Relaxed structures: RhTe2

In RhTe2, every Rh atom was replaced by Ti, Ir or Pt. Each began in the structure of RhTe2, and the atoms and the lattice relaxed within its symmetry.

RhTe2 (P-3m1), relaxed in PBE (GPAW):
{"group": "P-3m1", "cell": {"a": 3.962, "c": 5.471}, "sites": [["Rh", "1a", 0, 0, 0], ["Te", "2d", "1/3", "2/3", 0.2504]]}

RhTe2 (P-3m1), relaxed in revPBE (SIESTA):
{"group": "P-3m1", "cell": {"a": 3.999, "c": 5.771}, "sites": [["Rh", "1a", 0, 0, 0], ["Te", "2d", "1/3", "2/3", 0.2455]]}

TiTe2 (P-3m1), relaxed in PBE (GPAW) (doubtful):
{"group": "P-3m1", "cell": {"a": 3.764, "c": 6.782}, "sites": [["Te", "2d", "1/3", "2/3", 0.2549], ["Ti", "1a", 0, 0, 0]]}

IrTe2 (P-3m1), relaxed in PBE (GPAW):
{"group": "P-3m1", "cell": {"a": 3.977, "c": 5.508}, "sites": [["Ir", "1a", 0, 0, 0], ["Te", "2d", "1/3", "2/3", 0.2472]]}

PtTe2 (P-3m1), relaxed in PBE (GPAW):
{"group": "P-3m1", "cell": {"a": 4.082, "c": 5.348}, "sites": [["Pt", "1a", 0, 0, 0], ["Te", "2d", "1/3", "2/3", 0.2543]]}

PtTe2 (P-3m1), relaxed in revPBE (SIESTA):
{"group": "P-3m1", "cell": {"a": 4.113, "c": 5.628}, "sites": [["Pt", "1a", 0, 0, 0], ["Te", "2d", "1/3", "2/3", 0.2494]]}
